Computed properties of CdNi3O4 (C2/m)

The starting structure is that of NiO (Fm-3m), with 1/4 of the Ni replaced by Cd in one ordered arrangement.

Method
PBEsol: plane-wave DFT (VASP), gave the structure
SevenNet-l3i5: machine-learned potential, relaxed for itself

Computing times, on virtual CPUs of a shared server
Method | k-points | One run
PBEsol (VASP) | 7×7×7 | 4.8 min on 12 CPUs
SevenNet-l3i5 | n/a | 1.4 s on 1 CPU
One run is the wall time to compute the 16-atom cell from scratch, at fixed geometry with those k-points, plus any analysis of its bands, orbitals and charges, which differs between methods.

The relaxed crystal lies within 0.1 Å of the higher symmetry Cmmm. In a test of crystals so near a higher symmetry, about one in twenty had stopped over 1 meV per atom short of its minimum. The density of states is a broadened average over interpolated bands, and can be 20% or more from the value at the Fermi level itself. PBEsol often misses the gap of magnetic compounds like this one. Bulk CdNi3O4 was computed with one antiparallel order, which can lower its symmetry. At its relaxed geometry under PBEsol, the parallel order ends about 145 meV per magnetic atom higher, and no other order was tried. The k-mesh alone can make changes of about 3% in the density of states, so its trend here is hardly resolved.

Properties
Property | PBEsol | SevenNet-l3i5
Formation energy (eV/atom) | −0.674 | n/a
Volume per atom (Å³) | 9.85 | 10.37
Density of states within 0.4 eV of E_F (states/eV per atom) | 0.35 | n/a

It has no band gap in PBEsol, and the states at the Fermi level are mainly Ni d and O p. Local-orbital PBE in the program CP2K disagrees on the density of states within 0.4 eV of E_F, giving 0.20 states/eV per atom. PBEsol in the program Quantum ESPRESSO has no result, as it relaxes the parent to another structure.

Stability
At 0 K, SevenNet-l3i5 finds it unstable against strain.

Structure
The crystal is monoclinic, C2/m (No. 12), with a = 8.563 Å, b = 6.082 Å, c = 3.025 Å, β = 90.2°. Its sites are O 4g (0, 0.222, 0), 4i (0.236, 0, 0.509); Ni 4e (1/4, 1/4, 0), 2c (0, 0, 1/2); Cd 2d (0, 1/2, 1/2).